Tetragonal NaLiLa2Ti4O12 from first principles

This crystal was modelled from NaLaTi2O6 (P4/mmm; itself made from SrTiO3 by substitution) by replacing 50% of the Na by Li in an ordered pattern.

PBEsol: plane-wave DFT, gave the structure
HSE03: hybrid DFT, at the PBEsol geometry
MACE-MPA-0: machine-learned potential, relaxed for itself
r2SCAN: meta-GGA DFT, relaxed for itself

Computing times, on virtual CPUs of a shared Intel Xeon (Granite Rapids) server
Method | k-points | One run
PBEsol | 4×4×4 | 46 s on 1 CPU
r2SCAN | 4×4×4 | 55 s on 1 CPU
HSE03 | 2×2×2 | 2.3 min on 1 CPU
MACE-MPA-0 | n/a | under 1 s on 1 CPU
One run is the wall time to compute the 20-atom cell from scratch, at fixed geometry with those k-points, plus any analysis of its bands, orbitals and charges, which differs between methods.

A machine-learned potential finds that this structure, once disturbed, distorts and gains at least 29 meV per atom.

data_NaLiLa2Ti4O12
_symmetry_space_group_name_H-M 'I4/mmm'
_symmetry_Int_Tables_number 139
_cell_length_a 5.433
_cell_length_b 5.433
_cell_length_c 15.573
_cell_angle_alpha 90
_cell_angle_beta 90
_cell_angle_gamma 90
loop_
_atom_site_label
_atom_site_fract_x
_atom_site_fract_y
_atom_site_fract_z
O1 0.2497 0.2497 0.1335
O2 0 0.5 0
O3 0 0.5 0.25
Li1 0 0 0
Na1 0 0 0.5
Ti1 0 0.5 0.1202
La1 0 0 0.2496

Ti has 6 O at 1.87 to 2.02 Å.

At 0 K, PBEsol finds it unstable, with imaginary vibration at the zone centre (down to 204i cm⁻¹).

Band gap (eV): PBEsol gives 1.99, HSE03 gives 3.25, r2SCAN gives 2.42
Formation energy (eV/atom): PBEsol gives −3.113, MACE-MPA-0 gives −3.177, r2SCAN gives −3.307
Volume per atom (Å³): PBEsol gives 11.49, MACE-MPA-0 gives 11.91, r2SCAN gives 11.63

In PBEsol the gap is nearly direct in this ordered cell; the valence edge is mainly O p; the conduction edge is mainly Ti d.